Relaxed structures: HfSTe

A second layer was laid on a sheet of HfSTe, in different stackings. The atoms and the in-plane lattice relaxed, and the threefold axis kept the layers from sliding.

A sheet of HfSTe, two layers, parallel, Te over Hf, relaxed in PBE+D3(BJ) (VASP):
6
Lattice="3.7473 0 0 -1.8737 3.2453 0 0 0 22.4376" pbc="T T F"
Te 1.874 1.082 6.422
Hf 0 2.164 8.339
S 0 0 9.645
Te 0 2.164 12.792
Hf 0 0 14.705
S 1.874 1.082 16.018

A sheet of HfSTe, two layers, parallel, Te over S, relaxed in PBE+D3(BJ) (VASP):
6
Lattice="3.747 0 0 -1.8735 3.245 0 0 0 23.1376" pbc="T T F"
Te 1.874 1.082 6.519
Hf 0 2.163 8.434
S 0 0 9.744
Te 0 0 13.395
Hf 1.874 1.082 15.308
S 0 2.163 16.62

A sheet of HfSTe, two layers, turned 180°, Te over Hf, relaxed in PBE+D3(BJ) (VASP):
6
Lattice="3.75 0 0 -1.875 3.2476 0 0 0 22.4376" pbc="T T F"
Te 1.875 1.083 6.433
Hf 0 2.165 8.347
S 0 0 9.655
Te 0 2.165 12.785
Hf 1.875 1.083 14.695
S 0 0 16.005

A sheet of HfSTe, two layers, turned 180°, Te over Te, relaxed in PBE+D3(BJ) (VASP):
6
Lattice="3.7452 0 0 -1.8726 3.2435 0 0 0 22.4376" pbc="T T F"
Te 1.873 1.081 6.442
Hf 0 2.162 8.357
S 0 0 9.67
Te 1.873 1.081 12.77
Hf 0 0 14.684
S 0 2.162 15.996
